BPS4 (I-4)

BPS4 was built from BPO4 (I-4) by replacing O by S.

Method
Quantum ESPRESSO relaxed the cell in PBEsol, with GBRV 1.5 ultrasoft PBEsol pseudopotentials, cutoffs of 40 Ry for the orbitals and 320 Ry for the density, and Gaussian smearing of 0.02 eV. That geometry also served for the hybrid HSE06@PBE (GPAW).

Computing times, on virtual CPUs of a shared server
Method | k-points | One run
PBEsol (Quantum ESPRESSO) | 6×6×6 | not given
r2SCAN (GPAW) | 6×6×6 | 4.7 min on 2 CPUs
HSE06@PBE (GPAW) | 3×3×3 | 59 s on 2 CPUs
One run is the wall time to compute the 6-atom cell from scratch, at fixed geometry with those k-points, plus any analysis of its bands, orbitals and charges, which differs between methods.

The formation energy's elemental references include orthorhombic P and the S8 molecule. A mobility here is the drift mobility that phonons alone allow, with no impurities, defects or alloy disorder; a Hall mobility can be 0.6 to 2 times that. It is from the Boltzmann equation at the PBEsol geometry, with bands fitted to a separate HSE06 run and spin–orbit coupling added. The phonons and couplings are PBE's, but their electric fields are screened by a lower permittivity, from a rule tuned to measured ones. In tests it was 0.7 to 1.1 times the highest measured mobility for the purest crystals (Si, Ge, GaAs and InP), and 0.5 to 3 times it for most others. A change of under about 10% can be numerical. For electrons, two kinds of valley lie so close in energy that HSE06's usual error could change the mobility greatly.

Structure
The crystal is tetragonal (I-4). Its primitive cell in JSON:
{"lattice_angstrom": [[-2.6444, 2.6444, 3.9767], [2.6444, -2.6444, 3.9767], [2.6444, 2.6444, -3.9767]], "species": ["B", "S", "S", "S", "S", "P"], "fractional": [[0.25, 0.75, 0.5], [0.3414, 0.3959, 0.4771], [0.6041, 0.0812, 0.9455], [0.9188, 0.8642, 0.5229], [0.1358, 0.6586, 0.0545], [0.0, 0.0, 0.0]]}

Properties
Property | Method and value
Band gap (eV) | PBEsol gives 2.19, HSE06@PBE gives 3.27
Formation energy (eV/atom) | PBEsol gives −0.330
Volume per atom (Å³) | PBEsol gives 18.54
Electron mobility at 300 K (mean over directions), in cm²/(V s) | PBEsol gives 27.1

In PBEsol the gap is indirect; the valence edge is mainly S p; the conduction edge is mainly S p and P s.

Experiment
A sample of this composition has been made, with a cell that fits Ibam (Pielnhofer et al., 2019).

Stability
At 0 K, PBEsol finds no imaginary vibration at the zone centre.